Hexagonal Co4MgGe from first principles

This crystal was modelled from Cu4InGe (P-6m2; itself made from Ni2In by substitution) by replacing Cu by Li, then replacing Li by Co, then replacing In by Mg.

Method
The geometry is from PBE (VASP, 500 eV cutoff) under symmetry constraints. Values from the machine-learned potential SevenNet-l3i5 follow a separate relaxation.

Computing times, on virtual CPUs of a shared server
Method | k-points | One run
PBE (VASP) | 10×10×8 | 2.8 min on 2 CPUs
SevenNet-l3i5 | n/a | under 1 s on 1 CPU
One run is the wall time to compute the 6-atom cell from scratch, at fixed geometry with those k-points, plus any analysis of its bands, orbitals and charges, which differs between methods.

A machine-learned potential finds that this structure, once disturbed, distorts and gains at least 131 meV per atom. The density of states is a broadened average over interpolated bands, and can be 20% or more from the value at the Fermi level itself. Bulk Co4MgGe was computed with parallel spins. At its relaxed geometry under PBE, the lower of two antiparallel starts ends within 15 meV per magnetic atom, so the true order is left open.

Properties
Property | PBE | SevenNet-l3i5
Formation energy (eV/atom) | 0.124 | 0.018
Spin moment per atom (μB) | 0.65 | n/a
Volume per atom (Å³) | 12.14 | 12.04
Bulk modulus (GPa) | n/a | 148
Density of states at E_F (states/eV per atom) | 1.69 | n/a

It has no band gap in PBE, and the states at the Fermi level are mainly Co d.

Stability
At 0 K, SevenNet-l3i5 finds it unstable, with imaginary vibration at the zone centre (down to 96i cm⁻¹). In PBE it is unstable against its elements.

Structure
The crystal is hexagonal (P-6m2). Its primitive cell in POSCAR format:
Co4MgGe
1.0
4.1396 0 0
-2.0698 3.585 0
0 0 4.9083
Co Ge Mg
4 1 1
Direct
0 0 0.2478
0 0 0.7522
0.6667 0.3333 0.5
0.3333 0.6667 0
0.6667 0.3333 0
0.3333 0.6667 0.5